Relaxed structures: Ga2BP3

In Ga2BP3, one Ga atom in 8 (site 4 of 4) was replaced by Zn, Ge or In. All runs used one cell of 24 atoms, in which the atoms and the lattice relaxed.

Zn substituting for Ga (site 4 of 4) in Ga2BP3 (Pm), 1 in 8, relaxed in PBE (VASP):
24
Lattice="0 -7.1884 0 6.405 -3.5942 0.0967 0.1358 3.5942 9.048" pbc="T T T"
B 6.331 -7.179 0.108
B 6.331 -3.603 0.108
Ga 3.201 -1.797 0.147
Ga 3.199 -5.391 0.173
P 0.856 -5.391 0.6
P 0.862 -1.797 0.604
P 4.468 -7.194 1.003
P 4.468 -3.589 1.003
Ga 1.115 -5.391 2.92
Ga 1.097 -1.797 2.919
B 4.382 -7.176 3.029
B 4.382 -3.606 3.029
P 5.241 -5.391 3.733
P 2.429 -3.59 3.662
P 5.259 -1.797 3.74
P 2.429 -0.004 3.662
Zn 5.459 -5.391 6.034
Ga 2.189 -3.616 6.054
Ga 5.43 -1.797 6.105
Ga 2.189 0.022 6.054
P 3.358 -5.391 6.901
P 3.305 -1.797 6.913
P 6.456 -7.166 7.142
P 6.456 -3.616 7.142

Ge substituting for Ga (site 4 of 4) in Ga2BP3 (Pm), 1 in 8, relaxed in PBE (VASP):
24
Lattice="0 -7.3747 0 6.3807 -3.6874 0.0317 0.0455 3.6874 8.8979" pbc="T T T"
B 6.291 -7.404 0.066
B 6.291 -3.658 0.066
Ga 3.175 -5.531 0.195
Ga 3.187 -1.844 0.221
P 0.813 -5.531 0.549
P 0.806 -1.844 0.517
P 4.449 -7.367 0.95
P 4.449 -3.695 0.95
Ga 1.118 -1.844 2.837
Ga 1.096 -5.531 2.854
B 4.362 -7.391 2.97
B 4.362 -3.671 2.97
P 2.403 -3.689 3.539
P 2.403 0.002 3.539
P 5.216 -5.531 3.59
P 5.209 -1.844 3.603
Ga 2.151 -3.666 5.903
Ga 5.315 -1.844 5.928
Ga 2.151 -0.022 5.903
Ge 5.334 -5.531 5.964
P 3.204 -5.531 6.78
P 3.216 -1.844 6.78
P 6.368 -7.389 6.926
P 6.368 -3.673 6.926

In substituting for Ga (site 4 of 4) in Ga2BP3 (Pm), 1 in 8, relaxed in PBE (VASP):
24
Lattice="0 -7.3368 0 6.4472 -3.6684 0.0759 0.1068 3.6684 9.0891" pbc="T T T"
B 6.376 -7.319 0.12
B 6.376 -3.686 0.12
Ga 3.222 -5.503 0.157
Ga 3.216 -1.834 0.155
P 0.863 -5.503 0.602
P 0.872 -1.834 0.624
P 4.483 -7.345 0.974
P 4.483 -3.66 0.974
Ga 1.118 -5.503 2.928
Ga 1.134 -1.834 2.924
B 4.378 -7.341 3.001
B 4.378 -3.664 3.001
P 5.268 -5.503 3.6
P 2.424 -3.671 3.667
P 5.285 -1.834 3.734
P 2.424 0.002 3.667
In 5.477 -5.503 6.069
Ga 2.201 -3.668 6.084
Ga 5.446 -1.834 6.13
Ga 2.201 -0.001 6.084
P 3.229 -5.503 6.946
P 3.305 -1.834 6.92
P 6.53 -7.411 7.19
P 6.53 -3.594 7.19
